Computed properties of W2VS3Se3 (Cm)

This crystal was derived from W2MoS3Se3 (Cm; itself made from WS2 by substitution) by replacing Mo by V.

The geometry is from r2SCAN+D3(BJ) (our DFT code, 500 eV cutoff) under symmetry constraints. Single-point runs followed with the hybrid HSE06+D3(BJ) (our DFT code). Values from rVV10 (our DFT code) follow a separate relaxation.

Computing times, on virtual CPUs of a shared AMD EPYC server
Method | k-points | One run
r2SCAN+D3(BJ) (our DFT code) | 10×6×10 | 2.7 min on 2 CPUs
r2SCAN+D3(BJ) (VASP) | 10×6×10 | not given
rVV10 (our DFT code) | 10×6×10 | 1.7 min on 2 CPUs
r2SCAN (VASP) | 10×6×10 | not given
SCAN+rVV10 (VASP) | 10×6×10 | not given
HSE06+D3(BJ) (our DFT code) | 10×6×10 | 1.7 min on 16 CPUs
One run is the wall time to compute the 9-atom cell from scratch, at fixed geometry with those k-points, plus any analysis of its bands, orbitals and charges, which differs between methods.

The formation energy's elemental references include the S8 molecule. HSE06+D3(BJ) tends to make a metal's bands too wide and its moments too large, so a GGA is often nearer to measurement. The density of states is a broadened average over interpolated bands, and can be 20% or more from the value at the Fermi level itself.

The crystal is monoclinic (Cm). Its primitive cell in extended XYZ format, in Å:
9
Lattice="0 3.242 0 -1.9432 0 6.2448 8.4127 -1.621 -0.0944" pbc="T T T"
S 1.829 0 1.465
S 7.54 0 1.431
S 5.551 0 4.722
Se 4.708 1.621 1.667
Se 2.742 1.621 4.552
Se -0.15 0 4.596
V 8.362 1.621 -0.059
W 2.805 1.621 -0.007
W 5.649 0 -0.023

Formation energy (eV/atom): r2SCAN+D3(BJ) gives −0.833, rVV10 gives −0.709
Volume per atom (Å³): r2SCAN+D3(BJ) gives 18.86, rVV10 gives 19.62
Density of states at E_F (states/eV per atom): r2SCAN+D3(BJ) gives 0.36, HSE06+D3(BJ) gives 0.26, rVV10 gives 0.41

It has no band gap in r2SCAN+D3(BJ), and the states at the Fermi level are mainly V d and W d. It has none in HSE06+D3(BJ) either.